Relaxed structures: LaCuO2

In LaCuO2, one La atom in 8 was replaced by Ba or Lu. All runs used one cell of 32 atoms, in which the atoms and the lattice relaxed.

LaCuO2 (P63/mmc), relaxed in SCAN+rVV10 (VASP):
{"group": "P6_3/mmc", "cell": {"a": 3.83, "c": 11.247}, "sites": [["Cu", "2c", "1/3", "2/3", 0.25], ["La", "2a", 0, 0, 0], ["O", "4f", "1/3", "2/3", 0.0903]]}

LaCuO2 (P63/mmc), relaxed in r2SCANh (VASP):
{"group": "P6_3/mmc", "cell": {"a": 3.836, "c": 11.316}, "sites": [["Cu", "2c", "1/3", "2/3", 0.25], ["La", "2a", 0, 0, 0], ["O", "4f", "1/3", "2/3", 0.0906]]}

Lu substituting for La in LaCuO2 (P63/mmc), 1 in 8, relaxed in HSE06 (VASP):
{"group": "P-3m1", "cell": {"a": 7.571, "c": 11.396}, "sites": [["Cu", "2d", "1/3", "2/3", 0.7516], ["Cu", "6i", 0.1611, 0.3223, 0.2479], ["La", "1b", 0, 0, 0.5], ["La", "3e", 0, 0.5, 0], ["La", "3f", 0, 0.5, 0.5], ["Lu", "1a", 0, 0, 0], ["O", "2d", "1/3", "2/3", 0.5925], ["O", "2d", "1/3", "2/3", 0.9112], ["O", "6i", 0.1574, 0.3148, 0.0887], ["O", "6i", 0.1667, 0.3333, 0.4073]]}

Lu substituting for La in LaCuO2 (P63/mmc), 1 in 8, relaxed in PBEsol (VASP):
{"group": "P-3m1", "cell": {"a": 7.539, "c": 11.227}, "sites": [["Cu", "2d", "1/3", "2/3", 0.7518], ["Cu", "6i", 0.1601, 0.3202, 0.2478], ["La", "1b", 0, 0, 0.5], ["La", "3e", 0, 0.5, 0], ["La", "3f", 0, 0.5, 0.5], ["Lu", "1a", 0, 0, 0], ["O", "2d", "1/3", "2/3", 0.5921], ["O", "2d", "1/3", "2/3", 0.912], ["O", "6i", 0.1568, 0.3136, 0.0879], ["O", "6i", 0.1667, 0.3335, 0.4077]]}

Lu substituting for La in LaCuO2 (P63/mmc), 1 in 8, relaxed in r2SCAN (VASP):
{"group": "P-3m1", "cell": {"a": 7.584, "c": 11.323}, "sites": [["Cu", "2d", "1/3", "2/3", 0.7518], ["Cu", "6i", 0.1601, 0.3201, 0.2477], ["La", "1b", 0, 0, 0.5], ["La", "3e", 0, 0.5, 0], ["La", "3f", 0, 0.5, 0.5], ["Lu", "1a", 0, 0, 0], ["O", "2d", "1/3", "2/3", 0.5927], ["O", "2d", "1/3", "2/3", 0.9115], ["O", "6i", 0.1563, 0.3127, 0.0884], ["O", "6i", 0.1667, 0.3334, 0.4071]]}

Lu substituting for La in LaCuO2 (P63/mmc), 1 in 8, relaxed in r2SCANh (VASP):
{"group": "P-3m1", "cell": {"a": 7.576, "c": 11.322}, "sites": [["Cu", "2d", "1/3", "2/3", 0.7512], ["Cu", "6i", 0.1605, 0.321, 0.2485], ["La", "1b", 0, 0, 0.5], ["La", "3e", 0, 0.5, 0], ["La", "3f", 0, 0.5, 0.5], ["Lu", "1a", 0, 0, 0], ["O", "2d", "1/3", "2/3", 0.5923], ["O", "2d", "1/3", "2/3", 0.911], ["O", "6i", 0.1566, 0.3131, 0.0891], ["O", "6i", 0.1667, 0.3334, 0.4077]]}

Lu substituting for La in LaCuO2 (P63/mmc), 1 in 8, relaxed in PBEsol+U (SIESTA):
{"group": "P-3m1", "cell": {"a": 7.548, "c": 11.354}, "sites": [["Cu", "2d", "1/3", "2/3", 0.7515], ["Cu", "6i", 0.1589, 0.3178, 0.2476], ["La", "1b", 0, 0, 0.5], ["La", "3e", 0, 0.5, 0], ["La", "3f", 0, 0.5, 0.5], ["Lu", "1a", 0, 0, 0], ["O", "2d", "1/3", "2/3", 0.5918], ["O", "2d", "1/3", "2/3", 0.9116], ["O", "6i", 0.1567, 0.3134, 0.0877], ["O", "6i", 0.1666, 0.3332, 0.4075]]}
